Relaxed structures: Ta3Ru

Biaxial strain was applied to Ta3Ru in the (001) plane. Positive strain is tensile. The atoms and the rest of the lattice relaxed, so that the only stress is the imposed one.

Ta3Ru (P4/mmm), relaxed in r2SCAN (VASP):
{"group": "P4/mmm", "cell": {"a": 3.204, "c": 6.569}, "sites": [["Ru", "1b", 0, 0, 0.5], ["Ta", "1a", 0, 0, 0], ["Ta", "2h", 0.5, 0.5, 0.2575]]}

Ta3Ru (P4/mmm), relaxed in optPBE-vdW (VASP):
{"group": "P4/mmm", "cell": {"a": 3.226, "c": 6.593}, "sites": [["Ru", "1b", 0, 0, 0.5], ["Ta", "1a", 0, 0, 0], ["Ta", "2h", 0.5, 0.5, 0.2571]]}

Ta3Ru (P4/mmm), -1.5% biaxial strain in the (001) plane, relaxed in r2SCAN (VASP):
{"group": "P4/mmm", "cell": {"a": 3.156, "c": 6.672}, "sites": [["Ru", "1b", 0, 0, 0.5], ["Ta", "1a", 0, 0, 0], ["Ta", "2h", 0.5, 0.5, 0.2586]]}

Ta3Ru (P4/mmm), -1.5% biaxial strain in the (001) plane, relaxed in PBEsol (VASP):
{"group": "P4/mmm", "cell": {"a": 3.14, "c": 6.6}, "sites": [["Ru", "1b", 0, 0, 0.5], ["Ta", "1a", 0, 0, 0], ["Ta", "2h", 0.5, 0.5, 0.258]]}

Ta3Ru (P4/mmm), -1.5% biaxial strain in the (001) plane, relaxed in optPBE-vdW (VASP):
{"group": "P4/mmm", "cell": {"a": 3.178, "c": 6.695}, "sites": [["Ru", "1b", 0, 0, 0.5], ["Ta", "1a", 0, 0, 0], ["Ta", "2h", 0.5, 0.5, 0.258]]}

Ta3Ru (P4/mmm), -0.75% biaxial strain in the (001) plane, relaxed in r2SCAN (VASP):
{"group": "P4/mmm", "cell": {"a": 3.18, "c": 6.618}, "sites": [["Ru", "1b", 0, 0, 0.5], ["Ta", "1a", 0, 0, 0], ["Ta", "2h", 0.5, 0.5, 0.258]]}

Ta3Ru (P4/mmm), -0.75% biaxial strain in the (001) plane, relaxed in PBEsol (VASP):
{"group": "P4/mmm", "cell": {"a": 3.164, "c": 6.549}, "sites": [["Ru", "1b", 0, 0, 0.5], ["Ta", "1a", 0, 0, 0], ["Ta", "2h", 0.5, 0.5, 0.2576]]}

Ta3Ru (P4/mmm), -0.75% biaxial strain in the (001) plane, relaxed in optPBE-vdW (VASP):
{"group": "P4/mmm", "cell": {"a": 3.202, "c": 6.642}, "sites": [["Ru", "1b", 0, 0, 0.5], ["Ta", "1a", 0, 0, 0], ["Ta", "2h", 0.5, 0.5, 0.2575]]}

Ta3Ru (P4/mmm), +0.75% biaxial strain in the (001) plane, relaxed in r2SCAN (VASP):
{"group": "P4/mmm", "cell": {"a": 3.228, "c": 6.523}, "sites": [["Ru", "1b", 0, 0, 0.5], ["Ta", "1a", 0, 0, 0], ["Ta", "2h", 0.5, 0.5, 0.2571]]}

Ta3Ru (P4/mmm), +0.75% biaxial strain in the (001) plane, relaxed in PBEsol (VASP):
{"group": "P4/mmm", "cell": {"a": 3.212, "c": 6.454}, "sites": [["Ru", "1b", 0, 0, 0.5], ["Ta", "1a", 0, 0, 0], ["Ta", "2h", 0.5, 0.5, 0.2568]]}

Ta3Ru (P4/mmm), +0.75% biaxial strain in the (001) plane, relaxed in optPBE-vdW (VASP):
{"group": "P4/mmm", "cell": {"a": 3.251, "c": 6.545}, "sites": [["Ru", "1b", 0, 0, 0.5], ["Ta", "1a", 0, 0, 0], ["Ta", "2h", 0.5, 0.5, 0.2567]]}

Ta3Ru (P4/mmm), +1.5% biaxial strain in the (001) plane, relaxed in r2SCAN (VASP):
{"group": "P4/mmm", "cell": {"a": 3.252, "c": 6.48}, "sites": [["Ru", "1b", 0, 0, 0.5], ["Ta", "1a", 0, 0, 0], ["Ta", "2h", 0.5, 0.5, 0.2567]]}

Ta3Ru (P4/mmm), +1.5% biaxial strain in the (001) plane, relaxed in PBEsol (VASP):
{"group": "P4/mmm", "cell": {"a": 3.236, "c": 6.41}, "sites": [["Ru", "1b", 0, 0, 0.5], ["Ta", "1a", 0, 0, 0], ["Ta", "2h", 0.5, 0.5, 0.2565]]}

Ta3Ru (P4/mmm), +1.5% biaxial strain in the (001) plane, relaxed in optPBE-vdW (VASP):
{"group": "P4/mmm", "cell": {"a": 3.275, "c": 6.499}, "sites": [["Ru", "1b", 0, 0, 0.5], ["Ta", "1a", 0, 0, 0], ["Ta", "2h", 0.5, 0.5, 0.2563]]}

Ta3Ru (P4/mmm), +1.5% biaxial strain in the (001) plane, other dimensions held, relaxed in r2SCAN (VASP):
{"group": "P4/mmm", "cell": {"a": 3.252, "c": 6.569}, "sites": [["Ru", "1b", 0, 0, 0.5], ["Ta", "1a", 0, 0, 0], ["Ta", "2h", 0.5, 0.5, 0.2572]]}

Ta3Ru (P4/mmm), +1.5% biaxial strain in the (001) plane, other dimensions held, relaxed in PBEsol (VASP):
{"group": "P4/mmm", "cell": {"a": 3.236, "c": 6.501}, "sites": [["Ru", "1b", 0, 0, 0.5], ["Ta", "1a", 0, 0, 0], ["Ta", "2h", 0.5, 0.5, 0.2569]]}

Ta3Ru (P4/mmm), +1.5% biaxial strain in the (001) plane, other dimensions held, relaxed in optPBE-vdW (VASP):
{"group": "P4/mmm", "cell": {"a": 3.275, "c": 6.593}, "sites": [["Ru", "1b", 0, 0, 0.5], ["Ta", "1a", 0, 0, 0], ["Ta", "2h", 0.5, 0.5, 0.2568]]}
